Zr2PtCo (P21/m)

This crystal was derived from Hf2PtNi (P21/m) by replacing Hf by Zr, then replacing Ni by Co.

Method
Structure relaxed by r2SCAN in the program VASP. Relaxed separately: PBEsol (VASP) and the machine-learned potential MACE-MPA-0.

Computing times, on virtual CPUs of a shared AMD EPYC server
Method | k-points | One run
r2SCAN (VASP) | 7×8×6 | not given
r2SCAN (GPAW) | 7×8×6 | 9.3 min on 8 CPUs
PBEsol (VASP) | 7×8×6 | not given
MACE-MPA-0 | n/a | under 1 s on 1 CPU
One run is the wall time to compute the 8-atom cell from scratch, at fixed geometry with those k-points, plus any analysis of its bands, orbitals and charges, which differs between methods.

In a related crystal, the density of states at E_F still moved on a denser k-mesh. The properties listed below are for a state with no moment on Co. The density of states is a broadened average over interpolated bands, and can be 20% or more from the value at the Fermi level itself.

Structure
Monoclinic, P21/m (No. 11), with a = 5.374 Å, b = 4.141 Å, c = 6.730 Å, β = 109.2°
Co 2e (0.312, 1/4, 0.703)
Zr 2e (0.205, 3/4, 0.433), 2e (0.778, 1/4, 0.079)
Pt 2e (0.330, 1/4, 0.210)

Stability
At 0 K, MACE-MPA-0 finds it unstable, with imaginary vibration in a supercell of 64 atoms (down to 59i cm⁻¹).

Properties
Formation energy (eV/atom): r2SCAN gives −0.709, PBEsol gives −0.718, MACE-MPA-0 gives −0.709
Volume per atom (Å³): r2SCAN gives 17.68, PBEsol gives 17.26, MACE-MPA-0 gives 17.89
Bulk modulus (GPa): MACE-MPA-0 gives 144
Density of states at E_F (states/eV per atom): r2SCAN gives 0.76, PBEsol gives 0.76

It has no band gap in r2SCAN, and the states at the Fermi level are mainly Zr d and Co d. The force field EAM has no result, as it relaxes the parent to another structure.